Computed properties of AgAu11In2Sn2 (I4/mmm)

This crystal was built from Ag6InSn (P4/mmm; itself made from Ag3In by substitution) by replacing 91.7% of the Ag by Au in an ordered pattern.

VASP relaxed the cell in PBEsol, with PBE PAW potentials (Ag, In_d, Sn_d, Au), a 450 eV cutoff, Gaussian smearing of 0.1 eV. A copy was also relaxed with the machine-learned potential PET-MAD-S 1.6.

Computing times, on virtual CPUs of a shared server
Method | k-points | One run
PBEsol (VASP) | 5×5×5 | 2.7 min on 4 CPUs
r2SCAN+D3(BJ) (VASP) | 5×5×5 | 5 min on 8 CPUs
PET-MAD-S 1.6 | n/a | 1.4 s on 1 CPU
One run is the wall time to compute the 16-atom cell from scratch, at fixed geometry with those k-points, plus any analysis of its bands, orbitals and charges, which differs between methods.

A machine-learned potential finds that this structure, once disturbed, distorts and gains at least 16 meV per atom. The density of states is a broadened average over interpolated bands, and can be 20% or more from the value at the Fermi level itself. In a related crystal, the density of states within 0.4 eV of E_F still moved on a denser k-mesh.

data_AgAu11In2Sn2
_symmetry_space_group_name_H-M 'I4/mmm'
_symmetry_Int_Tables_number 139
_cell_length_a 5.932
_cell_length_b 5.932
_cell_length_c 16.529
_cell_angle_alpha 90
_cell_angle_beta 90
_cell_angle_gamma 90
loop_
_atom_site_label
_atom_site_fract_x
_atom_site_fract_y
_atom_site_fract_z
Au1 0.2495 0.2495 0.123
Au2 0 0 0.2496
Au3 0 0 0.5
Ag1 0 0 0
In1 0 0.5 0
Sn1 0 0.5 0.25

Formation energy (eV/atom): PBEsol gives −0.080, PET-MAD-S 1.6 gives −0.034
Volume per atom (Å³): PBEsol gives 18.17, PET-MAD-S 1.6 gives 18.86
Density of states within 0.4 eV of E_F (states/eV per atom): PBEsol gives 0.32

It has no band gap in PBEsol.

At 0 K, PET-MAD-S 1.6 finds almost no stiffness against one strain.